Relaxed structures: MgI2

In MgI2, every I atom was replaced by Cl or Br. Each began in the structure of MgI2, and the atoms and the lattice relaxed within its symmetry.

MgI2 (P-3m1), relaxed in PBE+D4 (VASP):
{"group": "P-3m1", "cell": {"a": 4.129, "c": 6.84}, "sites": [["I", "2d", "1/3", "2/3", 0.2447], ["Mg", "1a", 0, 0, 0]]}

MgI2 (P-3m1), relaxed in PBEsol+D3 (SIESTA):
{"group": "P-3m1", "cell": {"a": 4.12, "c": 6.785}, "sites": [["I", "2d", "1/3", "2/3", 0.2495], ["Mg", "1a", 0, 0, 0]]}

MgCl2 (P-3m1), relaxed in PBE+D3(BJ) (ABINIT):
{"group": "P-3m1", "cell": {"a": 3.621, "c": 5.855}, "sites": [["Cl", "2d", "1/3", "2/3", 0.2352], ["Mg", "1a", 0, 0, 0]]}

MgCl2 (P-3m1), relaxed in PBE+D4 (VASP):
{"group": "P-3m1", "cell": {"a": 3.623, "c": 5.899}, "sites": [["Cl", "2d", "1/3", "2/3", 0.2332], ["Mg", "1a", 0, 0, 0]]}

MgCl2 (P-3m1), relaxed in PBEsol+D3 (SIESTA):
{"group": "P-3m1", "cell": {"a": 3.612, "c": 5.724}, "sites": [["Cl", "2d", "1/3", "2/3", 0.243], ["Mg", "1a", 0, 0, 0]]}

MgBr2 (P-3m1), relaxed in PBE+D3(BJ) (ABINIT):
{"group": "P-3m1", "cell": {"a": 3.818, "c": 6.278}, "sites": [["Br", "2d", "1/3", "2/3", 0.2407], ["Mg", "1a", 0, 0, 0]]}

MgBr2 (P-3m1), relaxed in PBE+D4 (VASP):
{"group": "P-3m1", "cell": {"a": 3.824, "c": 6.318}, "sites": [["Br", "2d", "1/3", "2/3", 0.2389], ["Mg", "1a", 0, 0, 0]]}

MgBr2 (P-3m1), relaxed in PBEsol+D3 (SIESTA):
{"group": "P-3m1", "cell": {"a": 3.81, "c": 6.156}, "sites": [["Br", "2d", "1/3", "2/3", 0.2474], ["Mg", "1a", 0, 0, 0]]}
